Computed properties of Ti6Sc2O (P-3m1)

This crystal was modelled from Ti6In2O (C2/m) by replacing In by Sc.

How was it computed?
We optimised the atoms and lattice with plane-wave r2SCAN, keeping the symmetry. For comparison we relaxed it with the hybrid HSE06 and PBEsol.

Computing times, on virtual CPUs of a shared AMD EPYC server
Method | k-points | One run
r2SCAN | 6×6×7 | 47 s on 1 CPU
PBEsol | 6×6×7 | 21 s on 1 CPU
r2SCAN+D3(BJ) | 6×6×7 | 27 s on 1 CPU
HSE06 | 6×6×7 | 1.8 min on 6 CPUs
PBEsol+DMFT (w2dynamics) | 8×6×6 | not given
One run is the wall time to compute the 9-atom cell from scratch, at fixed geometry with those k-points, plus any analysis of its bands, orbitals and charges, which differs between methods. DMFT's k-points and times are for primitive cells, which can have fewer atoms, and one run covers its bands and all the iterations of its loop.

HSE06 tends to make a metal's bands too wide and its moments too large, so a GGA is often nearer to measurement. The density of states is a broadened average over interpolated bands, and can be 20% or more from the value at the Fermi level itself.

Where are the atoms?
The crystal is trigonal (P-3m1). Its primitive cell in POSCAR format:
Ti6Sc2O
1.0
5.2821 -3.0497 0.0331
5.2821 3.0497 0.0331
-0.0298 0 4.7596
O Ti Sc
1 6 2
Direct
0 0 0
0.1612 0.1612 0.2577
0.8388 0.8388 0.7423
0.8388 0.3223 0.7423
0.1612 0.6777 0.2577
0.6777 0.1612 0.2577
0.3223 0.8388 0.7423
0.3333 0.3333 0.7441
0.6667 0.6667 0.2559

What does the calculation predict?
Property | Method and value
Formation energy (eV/atom) | r2SCAN gives −0.629, HSE06 gives −0.608, PBEsol gives −0.609
Volume per atom (Å³) | r2SCAN gives 17.04, HSE06 gives 16.89, PBEsol gives 16.47
Bulk modulus (GPa) | PBEsol gives 108
Density of states at E_F (states/eV per atom) | r2SCAN gives 0.88, HSE06 gives 0.46, PBEsol gives 1.04
Shear modulus (GPa) | PBEsol gives 54
Debye temperature from elasticity (K) | PBEsol gives 458

It has no band gap in r2SCAN, and the states at the Fermi level are mainly Ti d. It has none in HSE06 either. Dynamical mean-field theory (PBEsol+DMFT in w2dynamics; U = 4.6 eV and J = 0.57 eV on Ti d; a static U of 8 eV on O p) describes the paramagnet at 600 K. Such results depend on U and J, and some true Mott insulators stay metals. The paramagnet is a Fermi liquid. It has a mass enhancement of 1.2 and no large unscreened d moment.

What is known of its stability?
At 0 K, r2SCAN finds no imaginary vibration at the zone centre.